Orthorhombic Mg2ZrIr3 from first principles

The starting structure is a calculated one from the Alexandria database (agm005721686).

How was it computed?
Structure relaxed by r2SCAN in our DFT code. Also run on that structure: the hybrid HSE06 (our DFT code). Relaxed separately: PBEsol (our DFT code) and the machine-learned potential PET-OMAD-S.

Computing times, on virtual CPUs of a shared AMD EPYC server
Method | k-points | One run
r2SCAN (our DFT code) | 7×7×5 | 78 s on 1 CPU
r2SCAN (VASP) | 7×7×5 | not given
PBEsol (our DFT code) | 7×7×5 | 55 s on 1 CPU
r2SCAN+SOC (our DFT code) | 7×7×5 | 83 s on 4 CPUs
HSE06 (our DFT code) | 7×7×5 | 53 s on 8 CPUs
PET-OMAD-S | n/a | under 1 s on 1 CPU
One run is the wall time to compute the 12-atom cell from scratch, at fixed geometry with those k-points, plus any analysis of its bands, orbitals and charges, which differs between methods.

HSE06 tends to make a metal's bands too wide and its moments too large, so a GGA is often nearer to measurement. The density of states is a broadened average over interpolated bands, and can be 20% or more from the value at the Fermi level itself.

Where are the atoms?
The crystal is orthorhombic (Cmmm). Its primitive cell in fractional coordinates:
a, b, c = 7.081, 7.081, 6.272 Å; α, β, γ = 90°, 90°, 143.07°
Mg 0 0 0
Mg 0 0 0.5
Mg 0.6676 0.3324 0
Mg 0.3324 0.6676 0
Zr 0.6614 0.3386 0.5
Zr 0.3386 0.6614 0.5
Ir 0.5 0.5 0.2412
Ir 0.5 0.5 0.7588
Ir 0.8329 0.1671 0.246
Ir 0.1671 0.8329 0.754
Ir 0.1671 0.8329 0.246
Ir 0.8329 0.1671 0.754

What is known of its stability?
At 0 K, PBEsol finds no imaginary vibration at the zone centre.

What does the calculation predict?
Formation energy (eV/atom): r2SCAN gives −0.696, PBEsol gives −0.576, PET-OMAD-S gives −0.589
Volume per atom (Å³): r2SCAN gives 15.75, PBEsol gives 15.55, PET-OMAD-S gives 15.52
Bulk modulus (GPa): PBEsol gives 176, PET-OMAD-S gives 170
Density of states within 0.4 eV of E_F (states/eV per atom): r2SCAN gives 0.26, HSE06 gives 0.22, PBEsol gives 0.29
Shear modulus (GPa): PBEsol gives 85, PET-OMAD-S gives 89
Debye temperature from elasticity (K): PBEsol gives 343, PET-OMAD-S gives 351
Highest phonon at Γ (cm⁻¹): PBEsol gives 359, PET-OMAD-S gives 361

It has no band gap in r2SCAN. It has none in HSE06 either.